Relaxed structures: Mo3Ru4Co

In Mo3Ru4Co, every Ru atom was replaced by Rh, Ir or Pt. Each began in the structure of Mo3Ru4Co, and the atoms and the lattice relaxed within its symmetry.

Mo3Ru4Co (Cmm2), relaxed in PBEsol (our DFT code):
{"group": "Cmm2", "cell": {"a": 5.359, "b": 7.587, "c": 5.411}, "sites": [["Co", "2a", 0, 0, 0.2571], ["Mo", "2b", 0, 0.5, 0.271], ["Mo", "4c", 0.25, 0.25, 0.9978], ["Ru", "2a", 0, 0, 0.728], ["Ru", "2b", 0, 0.5, 0.7692], ["Ru", "4c", 0.25, 0.25, 0.4895]]}

Mo3Ru4Co (Cmm2), relaxed in rVV10 (VASP):
{"group": "Cmm2", "cell": {"a": 5.466, "b": 7.737, "c": 5.518}, "sites": [["Co", "2a", 0, 0, 0.2554], ["Mo", "2b", 0, 0.5, 0.2716], ["Mo", "4c", 0.25, 0.25, 0.9981], ["Ru", "2a", 0, 0, 0.728], ["Ru", "2b", 0, 0.5, 0.7707], ["Ru", "4c", 0.25, 0.25, 0.4891]]}

Mo3Ru4Co (Cmm2), relaxed in OFR2 (VASP):
{"group": "Cmm2", "cell": {"a": 5.368, "b": 7.596, "c": 5.427}, "sites": [["Co", "2a", 0, 0, 0.2576], ["Mo", "2b", 0, 0.5, 0.2722], ["Mo", "4c", 0.25, 0.25, 0.9977], ["Ru", "2a", 0, 0, 0.7267], ["Ru", "2b", 0, 0.5, 0.7706], ["Ru", "4c", 0.25, 0.25, 0.4888]]}

Mo3Ru4Co (Cmm2), relaxed in r2SCAN+rVV10 (our DFT code):
{"group": "Cmm2", "cell": {"a": 5.373, "b": 7.596, "c": 5.432}, "sites": [["Co", "2a", 0, 0, 0.2579], ["Mo", "2b", 0, 0.5, 0.2729], ["Mo", "4c", 0.25, 0.25, 0.9975], ["Ru", "2a", 0, 0, 0.726], ["Ru", "2b", 0, 0.5, 0.7715], ["Ru", "4c", 0.25, 0.25, 0.4883]]}

Mo3Ru4Co (Cmm2), relaxed in HSE06 (our DFT code):
{"group": "Cmm2", "cell": {"a": 5.356, "b": 7.563, "c": 5.424}, "sites": [["Co", "2a", 0, 0, 0.2579], ["Mo", "2b", 0, 0.5, 0.2767], ["Mo", "4c", 0.25, 0.25, 0.9969], ["Ru", "2a", 0, 0, 0.7215], ["Ru", "2b", 0, 0.5, 0.7796], ["Ru", "4c", 0.25, 0.25, 0.4853]]}

Mo3Ru4Co (Cmm2), relaxed in vdW-DF (SIESTA):
{"group": "Cmm2", "cell": {"a": 5.485, "b": 7.747, "c": 5.55}, "sites": [["Co", "2a", 0, 0, 0.2549], ["Mo", "2b", 0, 0.5, 0.2737], ["Mo", "4c", 0.25, 0.25, 0.9977], ["Ru", "2a", 0, 0, 0.7274], ["Ru", "2b", 0, 0.5, 0.7751], ["Ru", "4c", 0.25, 0.25, 0.4868]]}

Mo3Rh4Co (Cmm2), relaxed in PBEsol (our DFT code):
{"group": "Cmm2", "cell": {"a": 5.36, "b": 7.551, "c": 5.452}, "sites": [["Co", "2a", 0, 0, 0.245], ["Mo", "2b", 0, 0.5, 0.2773], ["Mo", "4c", 0.25, 0.25, 0.9962], ["Rh", "2a", 0, 0, 0.7508], ["Rh", "2b", 0, 0.5, 0.7663], ["Rh", "4c", 0.25, 0.25, 0.4841]]}

Mo3Rh4Co (Cmm2), relaxed in r2SCAN+rVV10 (our DFT code):
{"group": "Cmm2", "cell": {"a": 5.374, "b": 7.548, "c": 5.481}, "sites": [["Co", "2a", 0, 0, 0.2451], ["Mo", "2b", 0, 0.5, 0.2789], ["Mo", "4c", 0.25, 0.25, 0.9961], ["Rh", "2a", 0, 0, 0.7508], ["Rh", "2b", 0, 0.5, 0.7666], ["Rh", "4c", 0.25, 0.25, 0.4833]]}

Mo3Ir4Co (Cmm2), relaxed in PBEsol (our DFT code):
{"group": "Cmm2", "cell": {"a": 5.408, "b": 7.62, "c": 5.464}, "sites": [["Co", "2a", 0, 0, 0.2561], ["Ir", "2a", 0, 0, 0.7483], ["Ir", "2b", 0, 0.5, 0.7666], ["Ir", "4c", 0.25, 0.25, 0.4832], ["Mo", "2b", 0, 0.5, 0.2697], ["Mo", "4c", 0.25, 0.25, 0.9965]]}

Mo3Ir4Co (Cmm2), relaxed in r2SCAN+rVV10 (our DFT code):
{"group": "Cmm2", "cell": {"a": 5.423, "b": 7.614, "c": 5.488}, "sites": [["Co", "2a", 0, 0, 0.2592], ["Ir", "2a", 0, 0, 0.7477], ["Ir", "2b", 0, 0.5, 0.7667], ["Ir", "4c", 0.25, 0.25, 0.4816], ["Mo", "2b", 0, 0.5, 0.2708], ["Mo", "4c", 0.25, 0.25, 0.9961]]}

Mo3Pt4Co (Cmm2), relaxed in PBEsol (our DFT code):
{"group": "Cmm2", "cell": {"a": 5.389, "b": 7.738, "c": 5.567}, "sites": [["Co", "2a", 0, 0, 0.2281], ["Mo", "2b", 0, 0.5, 0.272], ["Mo", "4c", 0.25, 0.25, 0.0027], ["Pt", "2a", 0, 0, 0.7631], ["Pt", "2b", 0, 0.5, 0.7607], ["Pt", "4c", 0.25, 0.25, 0.4853]]}

Mo3Pt4Co (Cmm2), relaxed in rVV10 (VASP):
{"group": "Cmm2", "cell": {"a": 5.513, "b": 7.882, "c": 5.714}, "sites": [["Co", "2a", 0, 0, 0.2248], ["Mo", "2b", 0, 0.5, 0.272], ["Mo", "4c", 0.25, 0.25, 0.0046], ["Pt", "2a", 0, 0, 0.7649], ["Pt", "2b", 0, 0.5, 0.7618], ["Pt", "4c", 0.25, 0.25, 0.4837]]}

Mo3Pt4Co (Cmm2), relaxed in OFR2 (VASP):
{"group": "Cmm2", "cell": {"a": 5.396, "b": 7.737, "c": 5.595}, "sites": [["Co", "2a", 0, 0, 0.2252], ["Mo", "2b", 0, 0.5, 0.2734], ["Mo", "4c", 0.25, 0.25, 0.0036], ["Pt", "2a", 0, 0, 0.7636], ["Pt", "2b", 0, 0.5, 0.7608], ["Pt", "4c", 0.25, 0.25, 0.4849]]}

Mo3Pt4Co (Cmm2), relaxed in r2SCAN+rVV10 (our DFT code):
{"group": "Cmm2", "cell": {"a": 5.398, "b": 7.735, "c": 5.604}, "sites": [["Co", "2a", 0, 0, 0.2247], ["Mo", "2b", 0, 0.5, 0.274], ["Mo", "4c", 0.25, 0.25, 0.0037], ["Pt", "2a", 0, 0, 0.7631], ["Pt", "2b", 0, 0.5, 0.7607], ["Pt", "4c", 0.25, 0.25, 0.485]]}

Mo3Pt4Co (Cmm2), relaxed in HSE06 (our DFT code):
{"group": "Cmm2", "cell": {"a": 5.379, "b": 7.711, "c": 5.63}, "sites": [["Co", "2a", 0, 0, 0.2153], ["Mo", "2b", 0, 0.5, 0.2784], ["Mo", "4c", 0.25, 0.25, 0.0058], ["Pt", "2a", 0, 0, 0.7638], ["Pt", "2b", 0, 0.5, 0.7621], ["Pt", "4c", 0.25, 0.25, 0.4845]]}

Mo3Pt4Co (Cmm2), relaxed in vdW-DF (SIESTA):
{"group": "Cmm2", "cell": {"a": 5.52, "b": 7.894, "c": 5.737}, "sites": [["Co", "2a", 0, 0, 0.224], ["Mo", "2b", 0, 0.5, 0.2727], ["Mo", "4c", 0.25, 0.25, 0.0055], ["Pt", "2a", 0, 0, 0.7656], ["Pt", "2b", 0, 0.5, 0.7617], ["Pt", "4c", 0.25, 0.25, 0.4825]]}

Mo3Pt4Co (Cmm2), held on the lattice of Mo3Ru4Co, relaxed in r2SCAN (our DFT code):
{"group": "Cmm2", "cell": {"a": 5.385, "b": 7.615, "c": 5.449}, "sites": [["Co", "2a", 0, 0, 0.2315], ["Mo", "2b", 0, 0.5, 0.2696], ["Mo", "4c", 0.25, 0.25, 0.0027], ["Pt", "2a", 0, 0, 0.7603], ["Pt", "2b", 0, 0.5, 0.7597], ["Pt", "4c", 0.25, 0.25, 0.4868]]}

Mo3Pt4Co (Cmm2), held on the lattice of Mo3Ru4Co, relaxed in PBEsol (our DFT code):
{"group": "Cmm2", "cell": {"a": 5.359, "b": 7.587, "c": 5.411}, "sites": [["Co", "2a", 0, 0, 0.2344], ["Mo", "2b", 0, 0.5, 0.2676], ["Mo", "4c", 0.25, 0.25, 0.002], ["Pt", "2a", 0, 0, 0.7602], ["Pt", "2b", 0, 0.5, 0.7595], ["Pt", "4c", 0.25, 0.25, 0.4871]]}

Mo3Pt4Co (Cmm2), held on the lattice of Mo3Ru4Co, relaxed in r2SCAN+rVV10 (our DFT code):
{"group": "Cmm2", "cell": {"a": 5.373, "b": 7.597, "c": 5.432}, "sites": [["Co", "2a", 0, 0, 0.2325], ["Mo", "2b", 0, 0.5, 0.2692], ["Mo", "4c", 0.25, 0.25, 0.0025], ["Pt", "2a", 0, 0, 0.7598], ["Pt", "2b", 0, 0.5, 0.7594], ["Pt", "4c", 0.25, 0.25, 0.4871]]}
